Relaxed structures: ZnCdO2

In ZnCdO2, every Cd atom was replaced by Fe or Cu. Each began in the structure of ZnCdO2, and the atoms and the lattice relaxed within its symmetry.

ZnCuO2 (P4/mmm), held on the lattice of ZnCdO2, spin-polarized, relaxed in PBEsol (Quantum ESPRESSO):
{"group": "P4/mmm", "cell": {"a": 3.2, "c": 4.513}, "sites": [["Cu", "1a", 0, 0, 0], ["O", "1b", 0, 0, 0.5], ["O", "1c", 0.5, 0.5, 0], ["Zn", "1d", 0.5, 0.5, 0.5]]}
